Relaxed structures: TaAsBr

In a sheet of TaAsBr, every Ta atom was replaced by V or Nb. Each began in the structure of TaAsBr, and the atoms and the in-plane lattice relaxed within its symmetry.

A sheet of TaAsBr, relaxed in PBEsol (VASP):
3
Lattice="3.4383 0 0 -1.7192 2.9777 0 0 0 16.4389" pbc="T T F"
As 1.719 0.993 6.511
Ta 0 0 8.09
Br 1.719 0.993 9.932

A sheet of VAsBr, spin-polarized, relaxed in PBEsol (VASP):
3
Lattice="3.3047 0 0 -1.6523 2.8619 0 0 0 16.3316" pbc="T T F"
As 1.652 0.954 6.522
V 0 0 8.074
Br 1.652 0.954 9.765

A sheet of NbAsBr, relaxed in PBEsol (VASP):
3
Lattice="3.4506 0 0 -1.7253 2.9883 0 0 0 16.4626" pbc="T T F"
As 1.725 0.996 6.528
Nb 0 0 8.104
Br 1.725 0.996 9.92

A sheet of VAsBr, held on the lattice of TaAsBr, spin-polarized, relaxed in PBEsol (VASP):
3
Lattice="3.4383 0 0 -1.7191 2.9776 0 0 0 16.4389" pbc="T T F"
As 1.719 0.993 6.639
V 0 0 8.112
Br 1.719 0.993 9.782
